Relaxed structures: TiSn3S4Se4

One point defect at a time was put into TiSn3S4Se4: S vacancy (site 1 of 4); S interstitial. The perfect cell has 24 atoms. Its lattice was held, and the atoms relaxed.

TiSn3S4Se4 (Pm), relaxed in r2SCAN+D3(BJ):
{"group": "Pm", "cell": {"a": 6.416, "b": 3.677, "c": 12.08, "beta": 90.51}, "sites": [["S", "1a", 0.831, 0, 0.3718], ["S", "1b", 0.3178, 0.5, 0.8886], ["S", "1b", 0.3316, 0.5, 0.3718], ["S", "1b", 0.6818, 0.5, 0.1175], ["Se", "1a", 0.1545, 0, 0.1299], ["Se", "1a", 0.1695, 0, 0.626], ["Se", "1a", 0.8458, 0, 0.8762], ["Se", "1b", 0.6687, 0.5, 0.626], ["Sn", "1a", 0.4999, 0, 0.4926], ["Sn", "1a", 0.5001, 0, 0.0029], ["Sn", "1b", 0.9999, 0.5, 0.4928], ["Ti", "1b", 0.9995, 0.5, 0.0038]]}

TiSn3S4Se4 (Pm), relaxed in rVV10:
{"group": "Pm", "cell": {"a": 6.581, "b": 3.775, "c": 11.74, "beta": 90.5}, "sites": [["S", "1a", 0.3075, 0, 0.885], ["S", "1a", 0.3319, 0, 0.3651], ["S", "1a", 0.6922, 0, 0.1213], ["S", "1b", 0.8315, 0.5, 0.3659], ["Se", "1a", 0.6681, 0, 0.6327], ["Se", "1b", 0.1516, 0.5, 0.1347], ["Se", "1b", 0.1706, 0.5, 0.6324], ["Se", "1b", 0.847, 0.5, 0.8714], ["Sn", "1a", 0.0001, 0, 0.4928], ["Sn", "1b", 0.4995, 0.5, 0.0037], ["Sn", "1b", 0.5002, 0.5, 0.4917], ["Ti", "1a", 0.9997, 0, 0.0033]]}

A neutral S vacancy (site 1 of 4) in TiSn3S4Se4 (Pm), 24-atom cell, relaxed in r2SCAN+D3(BJ):
23
Lattice="0 -7.3543 0 6.4159 -3.6771 0.0302 0.0516 3.6771 12.0795" pbc="T T T"
Ti 6.399 -10.966 0.039
Ti 6.397 -7.256 0.093
Sn 3.19 -5.607 0.068
Sn 3.214 -1.92 0.146
S 2.009 -3.779 1.438
S 2.013 -7.418 1.464
Se 5.409 -5.569 1.61
Se 5.448 -9.265 1.651
S 4.021 -3.81 4.45
S 1.093 -2.146 4.445
S 4.312 -7.315 4.553
Sn 0.109 0.187 5.427
Sn 3.213 -1.839 5.924
Sn 6.355 -7.17 6.215
Sn 3.408 -5.482 6.184
Se 5.366 -1.799 7.517
Se 2.156 0.041 7.491
Se 5.55 -5.14 7.568
Se 2.154 -3.657 7.636
Se 1.041 -1.901 10.586
Se 1.061 1.778 10.617
S 4.416 -3.765 10.794
S 4.414 -0.053 10.786

A neutral S vacancy (site 1 of 4) in TiSn3S4Se4 (Pm), 24-atom cell, relaxed in rVV10:
23
Lattice="0 -7.5499 0 6.5805 -3.775 0.0285 0.0513 3.775 11.74" pbc="T T T"
Ti 6.538 -7.442 0.082
Sn 3.258 -5.798 0.087
Sn 3.297 -1.992 0.245
S 1.976 -3.93 1.446
S 1.987 -7.622 1.503
Se 5.56 -5.729 1.618
Se 5.639 -9.535 1.684
S 4.103 -3.876 4.224
S 1.145 -2.218 4.236
S 4.426 -7.475 4.353
Sn 0.104 0.185 5.144
Sn 3.313 -1.85 5.75
Sn 3.498 -5.595 6.008
Sn 6.532 -7.32 6.063
Se 5.549 -1.851 7.332
Se 2.187 0.074 7.316
Se 5.691 -5.237 7.411
Se 2.232 -3.72 7.507
Se 1.056 -1.975 10.22
Se 1.097 1.814 10.28
S 4.564 -3.897 10.466
S 4.557 -0.063 10.458
Ti 6.599 -7.519 11.715

A neutral S interstitial in TiSn3S4Se4 (Pm), 24-atom cell, relaxed in r2SCAN+D3(BJ):
25
Lattice="0 -7.3543 0 6.4159 -3.6771 0.0302 0.0516 3.6771 12.0795" pbc="T T T"
Ti 6.037 -7.041 0.237
S 1.816 -7.241 1.207
S 1.875 -3.63 1.226
Se 5.207 -9.175 1.43
S 4.264 -6.148 1.669
Se 6.147 -5.021 1.776
S 4.381 -7.511 4.55
S 1.141 -5.635 4.484
S 4.357 -3.789 4.517
S 1.207 -1.981 4.55
Sn 3.283 -5.638 5.934
Sn 0.082 -0.125 5.945
Sn 0.084 -3.81 5.987
Sn 3.293 -1.969 6.029
Se 5.389 -5.626 7.566
Se 2.204 -3.819 7.597
Se 5.413 -1.976 7.608
Se 2.207 -0.083 7.569
Se 0.778 -1.553 10.367
Se 0.775 1.919 10.488
S 4.242 -3.569 10.601
S 4.308 0.102 10.604
Ti 6.385 -7.025 11.823
Sn 2.97 -1.683 11.759
Sn 3.032 -5.417 11.935

A neutral S interstitial in TiSn3S4Se4 (Pm), 24-atom cell, relaxed in rVV10:
25
Lattice="0 -7.5499 0 6.5805 -3.775 0.0285 0.0513 3.775 11.74" pbc="T T T"
Ti 6.178 -7.265 0.235
S 1.865 -3.768 1.224
S 1.815 -7.488 1.254
Se 5.379 -9.435 1.445
S 4.317 -6.363 1.64
Se 6.226 -5.214 1.783
S 1.151 -5.746 4.276
S 4.46 -3.84 4.314
S 4.504 -7.702 4.369
S 1.26 -1.999 4.369
Sn 3.359 -5.752 5.719
Sn 0.087 -3.88 5.836
Sn 0.083 -0.092 5.771
Sn 3.369 -1.99 5.89
Se 5.499 -5.732 7.406
Se 2.267 -0.019 7.425
Se 2.258 -3.902 7.465
Se 5.543 -2.002 7.483
Se 0.789 -1.636 9.984
Se 0.803 1.947 10.141
S 4.401 -3.694 10.237
S 4.509 0.078 10.279
Sn 3.062 -1.716 11.359
Ti 6.621 -7.228 11.516
Sn 3.121 1.952 11.598
